Relaxed structures: WMoSe2Te2

One point defect at a time was put into WMoSe2Te2: Mo vacancy; W-on-Te antisite (next to 3 Mo). The perfect cell has 24 atoms. Its lattice was held, and the atoms relaxed.

A neutral Mo vacancy in WMoSe2Te2 (P3m1), 24-atom cell, relaxed in rev-vdW-DF2 (VASP):
{"group": "P3m1", "cell": {"a": 6.836, "c": 13.531}, "sites": [["Mo", "3d", 0.0001, 0.5, 0.7347], ["Se", "1a", 0, 0, 0.1258], ["Se", "1b", "1/3", "2/3", 0.616], ["Se", "3d", 0.0012, 0.5006, 0.1261], ["Se", "3d", 0.3156, 0.1578, 0.6294], ["Te", "1a", 0, 0, 0.3854], ["Te", "1b", "1/3", "2/3", 0.8739], ["Te", "3d", 0.3369, 0.1684, 0.88], ["Te", "3d", 0.5006, 0.0012, 0.3862], ["W", "1b", "1/3", "2/3", 0.2475], ["W", "3d", 0.3334, 0.1667, 0.2464]]}

A neutral W-on-Te antisite (next to 3 Mo) in WMoSe2Te2 (P3m1), 24-atom cell, relaxed in rev-vdW-DF2 (VASP):
{"group": "P3m1", "cell": {"a": 6.836, "c": 13.531}, "sites": [["Mo", "1c", "2/3", "1/3", 0.7463], ["Mo", "3d", 0.1514, 0.3028, 0.749], ["Se", "1a", 0, 0, 0.615], ["Se", "1c", "2/3", "1/3", 0.1205], ["Se", "3d", 0.001, 0.5005, 0.6287], ["Se", "3d", 0.1649, 0.3297, 0.1207], ["Te", "1c", "2/3", "1/3", 0.3808], ["Te", "3d", 0.1676, 0.3352, 0.3809], ["Te", "3d", 0.5011, 0.0021, 0.8856], ["W", "1a", 0, 0, 0.243], ["W", "1a", 0, 0, 0.8774], ["W", "3d", 0.5004, 0.0007, 0.2407]]}
